Crystal record: Bi2Ti2O7 (C2/m)

The starting structure is a calculated one from the Alexandria database (agm003321906). Relaxed with PBEsol (ABINIT) in place of PBEsol (VASP), this cell has proportions that differ by 2%, so its geometry is uncertain.

How was it computed?
VASP relaxed the cell in r2SCAN, with PBE PAW potentials (O, Ti_sv, Bi_d), a 520 eV cutoff, Gaussian smearing of 0.02 eV. That geometry also served for the hybrid HSE06 (VASP).

Computing times, on virtual CPUs of a shared Intel Xeon server
Method | k-points | One run
r2SCAN (VASP) | 4×4×5 | 4.9 min on 1 CPU
rSCAN (VASP) | 4×4×5 | 4 min on 1 CPU
PBE0 (VASP) | 3×3×3 | 4.2 min on 16 CPUs
HSE06 (VASP) | 3×3×3 | 3.9 min on 16 CPUs
HSE06+BSE (VASP) | 4×4×5 | 11 min on 16 CPUs
One run is the wall time to compute the 11-atom cell from scratch, at fixed geometry with those k-points, plus any analysis of its bands, orbitals and charges, which differs between methods. The time of a method with +BSE in its name includes its semilocal bands and screening, but not the run whose gap it borrows.

Spin-orbit coupling is left out of the properties listed below, though the crystal holds Bi. The thermal expansion is from quasi-harmonic theory to first order, for the perfect crystal. Against 74 measured crystals, r2SCAN's mean coefficient was typically 10% off, and one time in ten 30% or more. PBEsol's was no worse, at 9% and 21%. The phonons were computed in supercells, with k-meshes of their own. The learned potential's expansion is only a rough guide: typically 10% off PBEsol's, and at times a third or more.

Where are the atoms?
Monoclinic, C2/m (No. 12), with a = 7.608 Å, b = 8.175 Å, c = 5.189 Å, β = 96.1°
O 2c (0, 0, 1/2), 4i (0.607, 0, 0.228), 8j (0.275, 0.173, 0.259)
Ti 4i (0.239, 0, 0.460)
Bi 4g (0, 0.283, 0)

What does the calculation predict?
Band gap (eV): r2SCAN gives 3.07, HSE06 gives 3.85
Formation energy (eV/atom): r2SCAN gives −2.420
Volume per atom (Å³): r2SCAN gives 14.59
Mean linear thermal expansion coefficient at 300 K (10⁻⁶/K): r2SCAN gives 11.40

In r2SCAN the valence edge is mainly O p; the conduction edge is mainly Ti d. The machine-learned potential PET-OMAD-S disagrees on the mean linear thermal expansion coefficient at 300 K, giving 15.21 × 10⁻⁶/K. LDA in the program ABINIT disagrees on the volume per atom, giving 13.46 Å³. MS-B86bl in the program VASP has no result, as it relaxes the parent to another structure. Excitons were added by the Bethe-Salpeter equation (HSE06+BSE, in VASP), on PBEsol bands moved rigidly to the gap of HSE06. The equation's k-mesh and limited bands can put its refractive index 5% off, or 10% near the absorption edge. HSE06's gap is often 1 to 3 eV too narrow in a wide-gap crystal, and about 1 eV in a thin film, which puts the excitons too low by as much, and an index up to 15% too high. In HSE06+BSE, the mean refractive index at 589 nm is 2.55.

What has been measured?
A sample of this composition has been made, with a cell that fits Fd-3m (Hector and Wiggin, 2004).

What is known of its stability?
At 0 K, r2SCAN finds no imaginary vibration at the zone centre.